Crystal record: La3ZnGa2 (P4/mmm)

This crystal was built from La3ZnIn2 (P4/mmm) by replacing In by Ga.

The geometry is from PBEsol (our DFT code, 420 eV cutoff) under symmetry constraints. Values from the hybrid HSE06 (our DFT code) follow a separate relaxation.

Computing times, on virtual CPUs of a shared AMD EPYC server
Method | k-points | One run
PBEsol (our DFT code) | 10×10×3 | 27 s on 1 CPU
r2SCAN (our DFT code) | 10×10×3 | 22 s on 1 CPU
HSE06 (our DFT code) | 8×8×3 | 40 s on 4 CPUs
One run is the wall time to compute the 6-atom cell from scratch, at fixed geometry with those k-points, plus any analysis of its bands, orbitals and charges, which differs between methods.

The plasma energy is the unscreened one, from the bands' slopes on the Fermi surface, which was sampled on a fine grid of its own, and not on the k-mesh. It is not the plasmon's energy, which is shifted by transitions between bands. Among metals that have been measured, Drude fits to optical data mostly come within 10% of such values for simple and noble metals. They are up to about 40% lower for transition metals and their compounds, and lower still for strongly correlated ones. The mean over directions is a root mean square. The product ρλ of resistivity and mean free path follows from the Fermi surface alone, which was sampled on a fine grid of its own, and not on the k-mesh. It assumes one mean free path λ for all electrons, and gives neither ρ nor λ by itself. The smaller it is, the less resistivity a thin film's or wire's surfaces add. As a guide to real films it is rough: among metals that have been measured, fits to resistivity against thickness match it for some, and are larger for most, at times tenfold. The mean over directions is a harmonic one. HSE06 tends to make a metal's bands too wide and its moments too large, so a GGA is often nearer to measurement.

Method | Formation energy (eV/atom) | Volume per atom (Å³) | Drude plasma energy (mean over directions), in eV | Resistivity times mean free path, ρλ (mean over directions), in 10⁻¹⁶ Ω m²
PBEsol | −0.465 | 25.38 | 3.68 | 16.0
HSE06 | −0.539 | 26.98 | n/a | n/a

It has no band gap in PBEsol, and the states at the Fermi level are mainly La d and Ga p. It has none in HSE06 either. r2SCAN in our DFT code disagrees on the resistivity times mean free path, ρλ (mean over directions), giving 22.0 × 10⁻¹⁶ Ω m². LDA in the program GPAW has no result, as it didn't converge within the allowed steps.

At 0 K, PBEsol finds an imaginary vibration in a supercell of 192 atoms, which may only come from too few k-points, though r2SCAN in our DFT code finds no imaginary vibration at the zone centre.

The crystal is tetragonal, P4/mmm (No. 123), with a = 3.665 Å, c = 11.339 Å. Its sites are Zn 1d (1/2, 1/2, 1/2); Ga 2h (1/2, 1/2, 0.1713); La 1a (0, 0, 0), 2g (0, 0, 0.3340).